Relaxed structures: CsBi2

In CsBi2, one Bi atom in 16 was replaced by Cd, Sb or Pb. All runs used one cell of 24 atoms, in which the atoms and the lattice relaxed.

CsBi2 (Fd-3m), relaxed in r2SCAN (VASP):
{"group": "Fd-3m", "origin": 2, "cell": {"a": 9.758}, "sites": [["Bi", "16c", 0, 0, 0], ["Cs", "8b", 0.125, 0.125, 0.625]]}

CsBi2 (Fd-3m), relaxed in TPSS (VASP):
{"group": "Fd-3m", "origin": 2, "cell": {"a": 9.741}, "sites": [["Bi", "16c", 0, 0, 0], ["Cs", "8b", 0.125, 0.125, 0.625]]}

CsBi2 (Fd-3m), relaxed in PBE (CP2K):
{"group": "Fd-3m", "origin": 2, "cell": {"a": 9.878}, "sites": [["Bi", "16c", 0, 0, 0], ["Cs", "8b", 0.125, 0.125, 0.625]]}

Cd substituting for Bi in CsBi2 (Fd-3m), 1 in 16, relaxed in r2SCAN (VASP):
{"group": "R-3m", "cell": {"a": 13.84, "c": 16.717}, "sites": [["Bi", "9e", 0, 0.5, 0], ["Bi", "18g", 0, 0.2496, 0.5], ["Bi", "18h", 0.0852, 0.1704, 0.1648], ["Cd", "3a", 0, 0, 0], ["Cs", "6c", 0, 0, 0.3723], ["Cs", "18h", 0.0013, 0.5006, 0.3765]]}

Cd substituting for Bi in CsBi2 (Fd-3m), 1 in 16, relaxed in PBEsol (VASP):
{"group": "R-3m", "cell": {"a": 13.617, "c": 16.463}, "sites": [["Bi", "9e", 0, 0.5, 0], ["Bi", "18g", 0, 0.2492, 0.5], ["Bi", "18h", 0.0846, 0.1691, 0.1644], ["Cd", "3a", 0, 0, 0], ["Cs", "6c", 0, 0, 0.3723], ["Cs", "18h", 0.0012, 0.5006, 0.3765]]}

Cd substituting for Bi in CsBi2 (Fd-3m), 1 in 16, relaxed in PBE (CP2K):
{"group": "R-3m", "cell": {"a": 14.003, "c": 16.975}, "sites": [["Bi", "9e", 0, 0.5, 0], ["Bi", "18g", 0, 0.2499, 0.5], ["Bi", "18h", 0.0853, 0.1706, 0.1658], ["Cd", "3a", 0, 0, 0], ["Cs", "6c", 0, 0, 0.3728], ["Cs", "18h", 0.0006, 0.5003, 0.376]]}

Sb substituting for Bi in CsBi2 (Fd-3m), 1 in 16, relaxed in r2SCAN (VASP):
{"group": "R-3m", "cell": {"a": 13.782, "c": 16.84}, "sites": [["Bi", "9e", 0, 0.5, 0], ["Bi", "18g", 0, 0.2498, 0.5], ["Bi", "18h", 0.083, 0.166, 0.1658], ["Cs", "6c", 0, 0, 0.3746], ["Cs", "18h", 0.0013, 0.5007, 0.6251], ["Sb", "3a", 0, 0, 0]]}

Sb substituting for Bi in CsBi2 (Fd-3m), 1 in 16, relaxed in PBE (CP2K):
{"group": "R-3m", "cell": {"a": 13.953, "c": 17.056}, "sites": [["Bi", "9e", 0, 0.5, 0], ["Bi", "18g", 0, 0.2498, 0.5], ["Bi", "18h", 0.083, 0.166, 0.1656], ["Cs", "6c", 0, 0, 0.3745], ["Cs", "18h", 0.001, 0.5005, 0.625], ["Sb", "3a", 0, 0, 0]]}

Pb substituting for Bi in CsBi2 (Fd-3m), 1 in 16, relaxed in r2SCAN (VASP):
{"group": "R-3m", "cell": {"a": 13.831, "c": 16.874}, "sites": [["Bi", "9e", 0, 0.5, 0], ["Bi", "18g", 0, 0.25, 0.5], ["Bi", "18h", 0.0837, 0.1673, 0.1665], ["Cs", "6c", 0, 0, 0.3748], ["Cs", "18h", 0.0017, 0.5008, 0.3757], ["Pb", "3a", 0, 0, 0]]}

Pb substituting for Bi in CsBi2 (Fd-3m), 1 in 16, relaxed in PBEsol (VASP):
{"group": "R-3m", "cell": {"a": 13.616, "c": 16.643}, "sites": [["Bi", "9e", 0, 0.5, 0], ["Bi", "18g", 0, 0.25, 0.5], ["Bi", "18h", 0.0835, 0.1669, 0.1666], ["Cs", "6c", 0, 0, 0.3749], ["Cs", "18h", 0.0015, 0.5007, 0.3756], ["Pb", "3a", 0, 0, 0]]}

Pb substituting for Bi in CsBi2 (Fd-3m), 1 in 16, relaxed in TPSS (VASP):
{"group": "R-3m", "cell": {"a": 13.802, "c": 16.862}, "sites": [["Bi", "9e", 0, 0.5, 0], ["Bi", "18g", 0, 0.2498, 0.5], ["Bi", "18h", 0.0835, 0.167, 0.1665], ["Cs", "6c", 0, 0, 0.3747], ["Cs", "18h", 0.0016, 0.5008, 0.3756], ["Pb", "3a", 0, 0, 0]]}

Pb substituting for Bi in CsBi2 (Fd-3m), 1 in 16, relaxed in PBE (CP2K):
{"group": "R-3m", "cell": {"a": 13.992, "c": 17.116}, "sites": [["Bi", "9e", 0, 0.5, 0], ["Bi", "18g", 0, 0.25, 0.5], ["Bi", "18h", 0.0835, 0.1671, 0.1661], ["Cs", "6c", 0, 0, 0.3745], ["Cs", "18h", 0.0019, 0.5009, 0.3755], ["Pb", "3a", 0, 0, 0]]}
